Relaxed structures: BeZn17Te18

A second Be atom was put on Zn sites at different distances from the first, in Be-doped ZnTe. All runs used one cell of 36 atoms, in which the atoms and the lattice relaxed.

BeZn17Te18 (R3m), relaxed in HSE06:
{"group": "R3m", "cell": {"a": 12.949, "c": 21.292}, "sites": [["Be", "3a", 0, 0, 0.8905], ["Te", "3a", 0, 0, 0.0075], ["Te", "3a", 0, 0, 0.3487], ["Te", "3a", 0, 0, 0.6815], ["Te", "9b", 0.2091, 0.1046, 0.8517], ["Te", "9b", 0.2214, 0.1107, 0.1807], ["Te", "9b", 0.2219, 0.4438, 0.1823], ["Te", "18c", 0.0011, 0.3337, 0.3491], ["Zn", "3a", 0, 0, 0.2242], ["Zn", "3a", 0, 0, 0.5568], ["Zn", "9b", 0.2199, 0.1099, 0.0554], ["Zn", "9b", 0.2199, 0.11, 0.7263], ["Zn", "9b", 0.2222, 0.4443, 0.0576], ["Zn", "18c", 0.0005, 0.3314, 0.8907]]}

BeZn17Te18 (R3m), relaxed in PBEsol:
{"group": "R3m", "cell": {"a": 12.782, "c": 21.031}, "sites": [["Be", "3a", 0, 0, 0.8905], ["Te", "3a", 0, 0, 0.008], ["Te", "3a", 0, 0, 0.3487], ["Te", "3a", 0, 0, 0.6814], ["Te", "9b", 0.2102, 0.1051, 0.8515], ["Te", "9b", 0.2214, 0.1107, 0.1807], ["Te", "9b", 0.2219, 0.4438, 0.1822], ["Te", "18c", 0.0011, 0.3337, 0.3491], ["Zn", "3a", 0, 0, 0.2243], ["Zn", "3a", 0, 0, 0.5568], ["Zn", "9b", 0.2199, 0.11, 0.0556], ["Zn", "9b", 0.2202, 0.1101, 0.7263], ["Zn", "9b", 0.2221, 0.4443, 0.0575], ["Zn", "18c", 0.0004, 0.3316, 0.8907]]}

BeZn17Te18 (R3m), relaxed in r2SCAN:
{"group": "R3m", "cell": {"a": 12.884, "c": 21.212}, "sites": [["Be", "3a", 0, 0, 0.8905], ["Te", "3a", 0, 0, 0.0083], ["Te", "3a", 0, 0, 0.3486], ["Te", "3a", 0, 0, 0.6815], ["Te", "9b", 0.2106, 0.1053, 0.8513], ["Te", "9b", 0.2215, 0.1107, 0.1808], ["Te", "9b", 0.222, 0.4439, 0.1821], ["Te", "18c", 0.001, 0.3337, 0.349], ["Zn", "3a", 0, 0, 0.2242], ["Zn", "3a", 0, 0, 0.5569], ["Zn", "9b", 0.2201, 0.11, 0.0557], ["Zn", "9b", 0.2202, 0.1101, 0.7261], ["Zn", "9b", 0.2222, 0.4444, 0.0576], ["Zn", "18c", 0.0004, 0.3317, 0.8908]]}

BeZn8Te9 (Cm), close pair, relaxed in HSE06:
{"group": "Cm", "cell": {"a": 15.959, "b": 12.888, "c": 10.267, "beta": 105.76}, "sites": [["Be", "2a", 0.1122, 0, 0.8905], ["Be", "2a", 0.3838, 0, 0.9452], ["Te", "2a", 0.0963, 0.5, 0.7382], ["Te", "2a", 0.1514, 0.5, 0.3485], ["Te", "2a", 0.2606, 0, 0.0538], ["Te", "2a", 0.322, 0, 0.6975], ["Te", "2a", 0.4305, 0.5, 0.4017], ["Te", "2a", 0.4937, 0.5, 0.0071], ["Te", "4b", 0.096, 0.1577, 0.7481], ["Te", "4b", 0.1522, 0.167, 0.3493], ["Te", "4b", 0.263, 0.334, 0.0695], ["Te", "4b", 0.3174, 0.3327, 0.6816], ["Te", "4b", 0.4286, 0.1663, 0.4055], ["Te", "4b", 0.4775, 0.1561, 0.0117], ["Zn", "2a", 0.0552, 0, 0.2749], ["Zn", "2a", 0.2205, 0.5, 0.6128], ["Zn", "2a", 0.276, 0.5, 0.2242], ["Zn", "2a", 0.442, 0, 0.5611], ["Zn", "4b", 0.0522, 0.3343, 0.2773], ["Zn", "4b", 0.1068, 0.3327, 0.8924], ["Zn", "4b", 0.2198, 0.164, 0.618], ["Zn", "4b", 0.2758, 0.1643, 0.2192], ["Zn", "4b", 0.3898, 0.3331, 0.9456], ["Zn", "4b", 0.4439, 0.3349, 0.5591]]}

BeZn8Te9 (Cm), close pair, relaxed in PBEsol:
{"group": "Cm", "cell": {"a": 15.773, "b": 12.729, "c": 10.141, "beta": 105.79}, "sites": [["Be", "2a", 0.112, 0, 0.8907], ["Be", "2a", 0.3841, 0, 0.9456], ["Te", "2a", 0.0964, 0.5, 0.7381], ["Te", "2a", 0.1514, 0.5, 0.3484], ["Te", "2a", 0.2607, 0, 0.055], ["Te", "2a", 0.3217, 0, 0.6963], ["Te", "2a", 0.4305, 0.5, 0.4018], ["Te", "2a", 0.493, 0.5, 0.0075], ["Te", "4b", 0.0959, 0.1584, 0.7473], ["Te", "4b", 0.1522, 0.1669, 0.3493], ["Te", "4b", 0.263, 0.3339, 0.0695], ["Te", "4b", 0.3175, 0.3326, 0.6815], ["Te", "4b", 0.4287, 0.1663, 0.4053], ["Te", "4b", 0.4781, 0.1569, 0.012], ["Zn", "2a", 0.0549, 0, 0.2751], ["Zn", "2a", 0.2206, 0.5, 0.6128], ["Zn", "2a", 0.276, 0.5, 0.2243], ["Zn", "2a", 0.442, 0, 0.5609], ["Zn", "4b", 0.0524, 0.334, 0.2774], ["Zn", "4b", 0.1069, 0.3328, 0.8923], ["Zn", "4b", 0.2196, 0.1642, 0.6176], ["Zn", "4b", 0.2759, 0.1643, 0.2196], ["Zn", "4b", 0.3896, 0.3333, 0.9459], ["Zn", "4b", 0.4437, 0.3347, 0.559]]}

BeZn8Te9 (Cm), close pair, relaxed in r2SCAN:
{"group": "Cm", "cell": {"a": 15.907, "b": 12.831, "c": 10.226, "beta": 105.82}, "sites": [["Be", "2a", 0.1118, 0, 0.8905], ["Be", "2a", 0.3842, 0, 0.9453], ["Te", "2a", 0.0963, 0.5, 0.738], ["Te", "2a", 0.1514, 0.5, 0.3484], ["Te", "2a", 0.2608, 0, 0.0555], ["Te", "2a", 0.3216, 0, 0.6957], ["Te", "2a", 0.4304, 0.5, 0.4019], ["Te", "2a", 0.4927, 0.5, 0.008], ["Te", "4b", 0.096, 0.1587, 0.7469], ["Te", "4b", 0.1522, 0.1669, 0.3491], ["Te", "4b", 0.2629, 0.334, 0.0696], ["Te", "4b", 0.3175, 0.3327, 0.6816], ["Te", "4b", 0.4288, 0.1664, 0.4053], ["Te", "4b", 0.4784, 0.1573, 0.0121], ["Zn", "2a", 0.0548, 0, 0.2755], ["Zn", "2a", 0.2205, 0.5, 0.6129], ["Zn", "2a", 0.276, 0.5, 0.2243], ["Zn", "2a", 0.442, 0, 0.5608], ["Zn", "4b", 0.0524, 0.3341, 0.2776], ["Zn", "4b", 0.107, 0.3328, 0.8923], ["Zn", "4b", 0.2197, 0.1643, 0.6175], ["Zn", "4b", 0.2758, 0.1645, 0.2198], ["Zn", "4b", 0.3894, 0.3332, 0.9459], ["Zn", "4b", 0.4436, 0.3347, 0.559]]}

BeZn8Te9 (Cm), middle pair, relaxed in HSE06:
{"group": "Cm", "cell": {"a": 15.97, "b": 12.884, "c": 10.259, "beta": 105.75}, "sites": [["Be", "2a", 0.2798, 0, 0.3867], ["Be", "2a", 0.3904, 0.5, 0.1098], ["Te", "2a", 0.0073, 0, 0.9929], ["Te", "2a", 0.0696, 0, 0.5984], ["Te", "2a", 0.1806, 0.5, 0.3192], ["Te", "2a", 0.2469, 0.5, 0.9398], ["Te", "2a", 0.3451, 0, 0.635], ["Te", "2a", 0.3966, 0, 0.2691], ["Te", "4b", 0.0152, 0.3343, 0.9855], ["Te", "4b", 0.0715, 0.332, 0.5949], ["Te", "4b", 0.189, 0.1573, 0.3219], ["Te", "4b", 0.2362, 0.1652, 0.9289], ["Te", "4b", 0.3484, 0.3331, 0.6499], ["Te", "4b", 0.4048, 0.3431, 0.2536], ["Zn", "2a", 0.0541, 0.5, 0.4424], ["Zn", "2a", 0.1159, 0.5, 0.0541], ["Zn", "2a", 0.2254, 0, 0.7713], ["Zn", "2a", 0.4452, 0.5, 0.7252], ["Zn", "4b", 0.059, 0.1636, 0.4396], ["Zn", "4b", 0.1115, 0.1639, 0.0568], ["Zn", "4b", 0.2251, 0.3342, 0.7787], ["Zn", "4b", 0.281, 0.3328, 0.3836], ["Zn", "4b", 0.3895, 0.1672, 0.1115], ["Zn", "4b", 0.4455, 0.1655, 0.7182]]}

BeZn8Te9 (Cm), middle pair, relaxed in PBEsol:
{"group": "Cm", "cell": {"a": 15.78, "b": 12.725, "c": 10.135, "beta": 105.78}, "sites": [["Be", "2a", 0.2763, 0.5, 0.8902], ["Be", "2a", 0.387, 0, 0.6132], ["Te", "2a", 0.0971, 0.5, 0.4017], ["Te", "2a", 0.1588, 0.5, 0.0076], ["Te", "2a", 0.2696, 0, 0.7313], ["Te", "2a", 0.3212, 0, 0.3638], ["Te", "2a", 0.4205, 0.5, 0.061], ["Te", "2a", 0.4861, 0.5, 0.6808], ["Te", "4b", 0.0953, 0.1679, 0.405], ["Te", "4b", 0.1515, 0.1657, 0.0145], ["Te", "4b", 0.2619, 0.3424, 0.7457], ["Te", "4b", 0.3184, 0.3331, 0.35], ["Te", "4b", 0.4305, 0.1652, 0.0711], ["Te", "4b", 0.4781, 0.1581, 0.6784], ["Zn", "2a", 0.0509, 0, 0.9461], ["Zn", "2a", 0.1123, 0, 0.5577], ["Zn", "2a", 0.2213, 0.5, 0.275], ["Zn", "2a", 0.4412, 0, 0.2284], ["Zn", "4b", 0.0551, 0.3358, 0.9436], ["Zn", "4b", 0.1077, 0.336, 0.5603], ["Zn", "4b", 0.2211, 0.1656, 0.2814], ["Zn", "4b", 0.277, 0.167, 0.8885], ["Zn", "4b", 0.3857, 0.3329, 0.6164], ["Zn", "4b", 0.4417, 0.3342, 0.2217]]}

BeZn8Te9 (Cm), middle pair, relaxed in r2SCAN:
{"group": "Cm", "cell": {"a": 15.914, "b": 12.828, "c": 10.22, "beta": 105.81}, "sites": [["Be", "2a", 0.2762, 0.5, 0.8903], ["Be", "2a", 0.3869, 0, 0.6132], ["Te", "2a", 0.097, 0.5, 0.4017], ["Te", "2a", 0.1585, 0.5, 0.008], ["Te", "2a", 0.2693, 0, 0.7315], ["Te", "2a", 0.3212, 0, 0.3631], ["Te", "2a", 0.4209, 0.5, 0.0614], ["Te", "2a", 0.4861, 0.5, 0.6809], ["Te", "4b", 0.0953, 0.1678, 0.4049], ["Te", "4b", 0.1515, 0.1657, 0.0145], ["Te", "4b", 0.262, 0.342, 0.7454], ["Te", "4b", 0.3183, 0.3332, 0.3499], ["Te", "4b", 0.4304, 0.1653, 0.0711], ["Te", "4b", 0.4785, 0.1584, 0.6785], ["Zn", "2a", 0.051, 0, 0.9461], ["Zn", "2a", 0.1121, 0, 0.5577], ["Zn", "2a", 0.2212, 0.5, 0.2753], ["Zn", "2a", 0.4414, 0, 0.2282], ["Zn", "4b", 0.0549, 0.3357, 0.9437], ["Zn", "4b", 0.1078, 0.3359, 0.5601], ["Zn", "4b", 0.2211, 0.1656, 0.2815], ["Zn", "4b", 0.277, 0.167, 0.8887], ["Zn", "4b", 0.3857, 0.3329, 0.6162], ["Zn", "4b", 0.4416, 0.3341, 0.2218]]}

BeZn8Te9 (R3m), far pair, relaxed in HSE06:
{"group": "R3m", "cell": {"a": 12.886, "c": 21.192}, "sites": [["Be", "3a", 0, 0, 0.5569], ["Be", "3a", 0, 0, 0.8902], ["Te", "3a", 0, 0, 0.0072], ["Te", "3a", 0, 0, 0.3481], ["Te", "3a", 0, 0, 0.6739], ["Te", "9b", 0.2085, 0.1042, 0.8504], ["Te", "9b", 0.2096, 0.1048, 0.5186], ["Te", "9b", 0.222, 0.111, 0.1808], ["Te", "18c", 0.0004, 0.3326, 0.3496], ["Zn", "3a", 0, 0, 0.2236], ["Zn", "9b", 0.2176, 0.1088, 0.7244], ["Zn", "9b", 0.2198, 0.1099, 0.0555], ["Zn", "9b", 0.2201, 0.11, 0.3931], ["Zn", "18c", 0.0023, 0.3337, 0.5573]]}

BeZn8Te9 (R3m), far pair, relaxed in PBEsol:
{"group": "R3m", "cell": {"a": 12.726, "c": 20.944}, "sites": [["Be", "3a", 0, 0, 0.5569], ["Be", "3a", 0, 0, 0.8903], ["Te", "3a", 0, 0, 0.0078], ["Te", "3a", 0, 0, 0.3481], ["Te", "3a", 0, 0, 0.6744], ["Te", "9b", 0.2095, 0.1048, 0.8503], ["Te", "9b", 0.2106, 0.1053, 0.5184], ["Te", "9b", 0.222, 0.111, 0.1808], ["Te", "18c", 0.0004, 0.3326, 0.3495], ["Zn", "3a", 0, 0, 0.2236], ["Zn", "9b", 0.2179, 0.1089, 0.7245], ["Zn", "9b", 0.2199, 0.1099, 0.0556], ["Zn", "9b", 0.2203, 0.1102, 0.3931], ["Zn", "18c", 0.002, 0.3336, 0.5573]]}

BeZn8Te9 (R3m), far pair, relaxed in r2SCAN:
{"group": "R3m", "cell": {"a": 12.829, "c": 21.124}, "sites": [["Be", "3a", 0, 0, 0.557], ["Be", "3a", 0, 0, 0.8903], ["Te", "3a", 0, 0, 0.008], ["Te", "3a", 0, 0, 0.3481], ["Te", "3a", 0, 0, 0.6747], ["Te", "9b", 0.21, 0.105, 0.8502], ["Te", "9b", 0.2109, 0.1055, 0.5182], ["Te", "9b", 0.222, 0.111, 0.1809], ["Te", "18c", 0.0003, 0.3326, 0.3495], ["Zn", "3a", 0, 0, 0.2237], ["Zn", "9b", 0.2181, 0.109, 0.7244], ["Zn", "9b", 0.22, 0.11, 0.0557], ["Zn", "9b", 0.2203, 0.1102, 0.3929], ["Zn", "18c", 0.002, 0.3337, 0.5574]]}
